Monoclinic Ac2YTl3Te6 from first principles

Ac2YTl3Te6 was derived from AcTlTe2 (R-3m) by replacing 33.3% of the Ac by Y in an ordered pattern.

Our DFT code relaxed the cell in HSE06, with our DFT code's soft PAW datasets, plane waves to 590 eV, Gaussian smearing of 0.02 eV. A copy was also relaxed with r2SCAN (our DFT code).

Computing times, on virtual CPUs of a shared Intel Xeon server
Method | k-points | One run
HSE06 (our DFT code) | 4×4×4 | 2.7 min on 12 CPUs
HSE06 (VASP) | 2×2×2 | not given
r2SCAN (our DFT code) | 4×4×4 | 2.4 min on 4 CPUs
r2SCAN+rVV10 (VASP) | 4×4×4 | not given
MN15-L (VASP) | 4×4×4 | not given
SOGGA11-X (VASP) | 2×2×2 | not given
One run is the wall time to compute the 12-atom cell from scratch, at fixed geometry with those k-points, plus any analysis of its bands, orbitals and charges, which differs between methods. Semilocal runs correct the energies, forces and stresses of HSE06 (VASP) for a coarse k-mesh, and a single run's time leaves them out.

Spin-orbit coupling is left out of the properties listed below, though the crystal holds Ac, Te and Tl.

The crystal is monoclinic (C2/m). Its primitive cell in extended XYZ format, in Å:
12
Lattice="0.005 -8.119 0.0002 -7.0388 4.0638 -0.0005 2.3459 -1.3544 -8.1459" pbc="T T T"
Te -4.56 2.633 -2.243
Te -2.344 -1.199 -2.275
Te -0.129 -5.489 -2.275
Te -4.559 0.08 -5.871
Te -2.344 -4.211 -5.871
Te -0.133 0.077 -5.903
Tl 0 0 0
Tl -4.705 -0.022 0
Tl -2.329 -4.034 0
Y -2.346 1.355 -4.073
Ac 0.004 -2.702 -4.073
Ac -4.692 -2.707 -4.073

At 0 K, PBEsol in our DFT code finds no imaginary vibration at the zone centre. Its HSE06 energy of mixing from AcTlTe2 and YTlTe2 in the R-3m structure is +9 meV/atom.

Property | Method and value
Band gap (eV) | HSE06 gives 1.62, r2SCAN gives 1.42
Formation energy (eV/atom) | HSE06 gives −1.304, r2SCAN gives −1.323
Volume per atom (Å³) | HSE06 gives 38.78, r2SCAN gives 38.85

In HSE06 the gap is indirect; the valence edge is mainly Te p and Tl s. SOGGA11-X typically makes a semiconductor's gap 1.6 eV too wide. The hybrid SOGGA11-X in the program VASP disagrees on the band gap, giving 3.08 eV. PBEsol in our DFT code disagrees on the band gap, giving 0.79 eV.